Relaxed structures: LaScNiS3

One point defect at a time was put into LaScNiS3: S vacancy (6-fold site); Ni vacancy; S interstitial. The perfect cell has 24 atoms. Its lattice was held, and the atoms relaxed.

A neutral S vacancy (6-fold site) in LaScNiS3 (P21/m), 24-atom cell, spin-polarized, relaxed in r2SCAN:
23
Lattice="0 -7.559 0 7.7949 0 -0.0034 -2.0772 -3.7795 8.0455" pbc="T T T"
S 6.737 -6.642 1.023
S 6.737 -2.807 1.023
S 3.071 -6.635 1.259
Sc 4.954 -4.724 1.323
S 3.071 -2.814 1.259
Sc 4.932 -0.945 1.325
La 0.958 -4.724 2.009
La 0.969 -8.504 2.102
Ni 6.234 -6.614 3.187
Ni 6.234 -2.835 3.187
S 5.084 -8.504 3.822
S 5.147 -4.724 3.837
S 0.53 -6.564 4.194
S 0.53 -2.885 4.194
Ni -0.534 -8.504 4.752
Ni -0.587 -4.724 5.292
La 4.805 -6.6 5.998
La 4.805 -2.849 5.998
Sc 0.801 -10.419 6.669
S 2.633 -8.504 6.725
Sc 0.801 -6.589 6.669
S 2.65 -4.724 6.728
S -0.961 -8.504 6.954

A neutral S vacancy (6-fold site) in LaScNiS3 (P21/m), 24-atom cell, spin-polarized, relaxed in PBEsol:
23
Lattice="0 -7.4778 0 7.6734 0 -0.0114 -2.0532 -3.7389 7.9501" pbc="T T T"
S 6.639 -6.569 1
S 6.639 -2.779 1
S 3.026 -6.561 1.26
Sc 4.875 -4.674 1.297
S 3.026 -2.787 1.26
Sc 4.852 -0.935 1.286
La 0.946 -4.674 1.976
La 0.952 -8.413 2.053
Ni 6.128 -6.545 3.161
Ni 6.128 -2.802 3.161
S 5.004 -8.413 3.779
S 5.058 -4.674 3.8
S 0.537 -6.493 4.153
S 0.537 -2.854 4.153
Ni -0.517 -8.413 4.715
Ni -0.559 -4.674 5.061
La 4.697 -6.532 5.941
La 4.697 -2.815 5.941
Sc 0.786 -10.281 6.61
S 2.58 -8.413 6.633
Sc 0.786 -6.544 6.61
S 2.584 -4.674 6.63
S -0.977 -8.413 6.893

A neutral Ni vacancy in LaScNiS3 (P21/m), 24-atom cell, spin-polarized, relaxed in r2SCAN:
23
Lattice="0 -7.559 0 7.7949 0 -0.0034 -2.0772 -3.7795 8.0455" pbc="T T T"
S 6.696 -6.615 1.072
S 6.696 -2.834 1.072
S 3.096 -6.606 1.275
S 3.096 -2.843 1.275
Sc 4.931 -4.724 1.386
Sc 4.926 -0.945 1.351
La 0.986 -0.945 1.991
La 0.951 -4.724 2.075
Ni 6.239 -6.609 3.265
Ni 6.239 -2.84 3.265
S 5.088 -8.504 3.842
S 5.133 -4.724 3.857
S 0.598 -6.657 4.161
S 0.598 -2.791 4.161
Ni -0.553 -8.504 4.831
La 4.764 -6.608 6.028
La 4.764 -2.841 6.028
Sc 0.789 -10.369 6.67
Sc 0.789 -6.639 6.67
S 2.607 -4.724 6.734
S 2.627 -8.504 6.752
S -0.985 -8.504 7.002
S -0.959 -4.724 6.972

A neutral Ni vacancy in LaScNiS3 (P21/m), 24-atom cell, spin-polarized, relaxed in PBEsol:
23
Lattice="0 -7.4778 0 7.6734 0 -0.0114 -2.0532 -3.7389 7.9501" pbc="T T T"
S 6.605 -6.544 1.033
S 6.605 -2.803 1.033
S 3.047 -6.537 1.272
Sc 4.857 -4.674 1.348
S 3.047 -2.81 1.272
Sc 4.853 -0.935 1.311
La 0.942 -4.674 2.024
La 0.968 -0.935 1.967
Ni 6.14 -6.535 3.207
Ni 6.14 -2.812 3.207
S 5.002 -8.413 3.791
S 5.048 -4.674 3.809
S 0.581 -6.572 4.115
S 0.581 -2.776 4.115
Ni -0.545 -8.413 4.775
La 4.678 -6.538 5.961
La 4.678 -2.809 5.961
Sc 0.766 -10.26 6.611
Sc 0.766 -6.565 6.611
S 2.558 -4.674 6.638
S 2.579 -8.413 6.657
S -0.99 -8.412 6.935
S -0.964 -4.674 6.894

A neutral S interstitial in LaScNiS3 (P21/m), 24-atom cell, relaxed in r2SCAN:
25
Lattice="0 -7.559 0 7.7949 0 -0.0034 -2.0772 -3.7795 8.0455" pbc="T T T"
S 6.604 -6.603 1.056
S 6.604 -2.846 1.056
S 3.01 -6.67 1.232
S 3.01 -2.779 1.232
Sc 4.874 -0.945 1.345
Sc 4.741 -4.724 1.584
La 0.878 -0.945 1.942
La 0.975 -4.724 2.031
Ni 6.291 -6.654 3.274
Ni 6.291 -2.795 3.274
S 5.052 -8.504 3.838
S 3.221 -4.724 3.83
S 5.67 -4.724 3.969
S 0.625 -6.728 4.202
S 0.625 -2.721 4.202
Ni -0.597 -8.504 4.831
Ni -0.124 -4.724 4.826
La 4.559 -6.565 5.912
La 4.559 -2.883 5.912
Sc 0.68 -10.33 6.725
Sc 0.68 -6.678 6.725
S 2.54 -8.504 6.845
S -1.05 -4.724 6.944
S 2.485 -4.724 6.862
S -1.132 -8.504 6.983

A neutral S interstitial in LaScNiS3 (P21/m), 24-atom cell, relaxed in PBEsol:
25
Lattice="0 -7.4778 0 7.6734 0 -0.0114 -2.0532 -3.7389 7.9501" pbc="T T T"
S 6.522 -6.524 1.029
S 6.522 -2.823 1.029
S 2.974 -6.596 1.236
S 2.974 -2.751 1.236
Sc 4.807 -0.935 1.327
Sc 4.684 -4.674 1.47
La 0.871 -0.935 1.905
La 0.954 -4.674 1.951
Ni 6.184 -6.567 3.239
Ni 6.184 -2.78 3.239
S 4.99 -8.413 3.798
S 3.141 -4.674 3.821
S 5.429 -4.674 3.888
S 0.636 -6.633 4.146
S 0.636 -2.714 4.146
Ni -0.211 -4.674 4.741
Ni -0.564 -8.413 4.76
La 4.504 -6.507 5.902
La 4.504 -2.841 5.902
Sc 0.671 -10.239 6.649
Sc 0.671 -6.586 6.649
S 2.5 -8.413 6.74
S 2.452 -4.674 6.774
S -1.118 -8.412 6.903
S -1.058 -4.674 6.859
